Computed properties of GdCoIn5 (P4/mmm)

The starting structure is a calculated one from the Open Quantum Materials Database.

Structure relaxed by PBEsol in our DFT code. Also run on that structure: PBEsol+U+SOC (VASP; U = 6 eV on Gd f).

Computing times, on virtual CPUs of a shared Intel Xeon server
Method | k-points | One run
PBEsol (our DFT code) | 9×9×5 | 1.7 min on 1 CPU
PBEsol+U+SOC (VASP) | 9×9×5 | not given
r2SCAN (VASP) | 9×9×5 | not given
PBEsol+DMFT (w2dynamics) | 8×8×6 | not given
One run is the wall time to compute the 7-atom cell from scratch, at fixed geometry with those k-points, plus any analysis of its bands, orbitals and charges, which differs between methods. DMFT's k-points and times are for primitive cells, which can have fewer atoms, and one run covers its bands and all the iterations of its loop.

PBEsol: Without U the 4f levels lie too near the Fermi level. PBEsol+U+SOC: An open 4f shell can settle in one of several states; the spins' axis needn't be the easy one; the orbital moments and any gap depend on which of an open shell's states the run finds, which needn't be the lowest. Bulk GdCoIn5 was computed with parallel spins. At its relaxed geometry under PBEsol, the lower of two antiparallel starts ends within 15 meV per magnetic atom, so the true order is left open.

Formation energy (eV/atom): PBEsol gives −0.318
Spin moment per atom (μB): PBEsol gives 0.99, PBEsol+U+SOC gives 1.00
Volume per atom (Å³): PBEsol gives 21.59
Bulk modulus (GPa): PBEsol gives 77

It has no band gap in PBEsol. The hybrid HSE06 in our DFT code has no result, as its electronic state failed the program's own checks. Dynamical mean-field theory (PBEsol+DMFT in w2dynamics; U = 7.3 eV and J = 0.88 eV on Co d; no 4f states) describes the paramagnet at 600 K. Such results depend on U and J. The paramagnet is a Fermi liquid. It has a mass enhancement of 1.2 and no large unscreened d moment.

The measured lattice constant a is 4.568 Å (quoted by Facio et al., 2016; one of 2 reports), while PBEsol gives 4.517 Å. The measured lattice constant c is 7.468 Å (Betancourth et al., 2015; one of 2 reports), while PBEsol gives 7.408 Å. The measured volume per atom is 22.26 Å³ (quoted by Facio et al., 2016; one of 2 reports), while PBEsol gives 21.59 Å³.

At 0 K, PBEsol finds no imaginary vibration at the zone centre.

data_GdCoIn5
_symmetry_space_group_name_H-M 'P4/mmm'
_symmetry_Int_Tables_number 123
_cell_length_a 4.517
_cell_length_b 4.517
_cell_length_c 7.408
_cell_angle_alpha 90
_cell_angle_beta 90
_cell_angle_gamma 90
loop_
_atom_site_label
_atom_site_fract_x
_atom_site_fract_y
_atom_site_fract_z
Co1 0 0 0.5
In1 0.5 0.5 0
In2 0 0.5 0.3072
Gd1 0 0 0